Triclinic Li4Sc2BiSbS8 from first principles

This crystal was modelled from Li2ScBiS4 (C2/m; itself made from LiScS2 by substitution) by replacing 50% of the Bi by Sb in an ordered pattern.

Structure relaxed by PBEsol in the program VASP. Also run on that structure: the hybrid r2SCANh (VASP). Relaxed separately: the machine-learned potential MACE-MPA-0.

Computing times, on virtual CPUs of a shared server
Method | k-points | One run
PBEsol (VASP) | 5×4×4 | 3.4 min on 6 CPUs
LAK (VASP) | 5×4×4 | 7 min on 4 CPUs
r2SCANh (VASP) | 3×3×2 | 4.9 min on 12 CPUs
MACE-MPA-0 | n/a | under 1 s on 1 CPU
One run is the wall time to compute the 16-atom cell from scratch, at fixed geometry with those k-points, plus any analysis of its bands, orbitals and charges, which differs between methods.

Spin-orbit coupling is left out of the properties listed below, though the crystal holds Bi. The formation energy's elemental references include the S8 molecule.

data_Li4Sc2BiSbS8
_symmetry_space_group_name_H-M 'P-1'
_symmetry_Int_Tables_number 2
_cell_length_a 6.428
_cell_length_b 7.518
_cell_length_c 7.618
_cell_angle_alpha 60.44
_cell_angle_beta 73.11
_cell_angle_gamma 73.01
loop_
_atom_site_label
_atom_site_fract_x
_atom_site_fract_y
_atom_site_fract_z
Li1 0.4943 0.257 0.2405
Li2 0.4932 0.7549 0.2419
S1 0.2455 0.1333 0.1109
S2 0.2405 0.6306 0.1184
S3 0.7439 0.3912 0.3555
S4 0.2569 0.1186 0.6442
Sc1 0 0 0
Sc2 0 0.5 0
Sb1 0 0.5 0.5
Bi1 0 0 0.5

Property | Method and value
Band gap (eV) | PBEsol gives 1.09, r2SCANh gives 1.90
Formation energy (eV/atom) | PBEsol gives −1.271, MACE-MPA-0 gives −1.234
Volume per atom (Å³) | PBEsol gives 18.84, MACE-MPA-0 gives 19.70
Bulk modulus (GPa) | MACE-MPA-0 gives 48
Harmonic-mean electron mass (m_e) | PBEsol gives 0.833
Harmonic-mean hole mass (m_e) | PBEsol gives 0.48

In PBEsol the gap is indirect; the valence edge is mainly S p and Sb s; the conduction edge is mainly Sc d.

At 0 K, MACE-MPA-0 finds no imaginary vibration in a supercell of 32 atoms.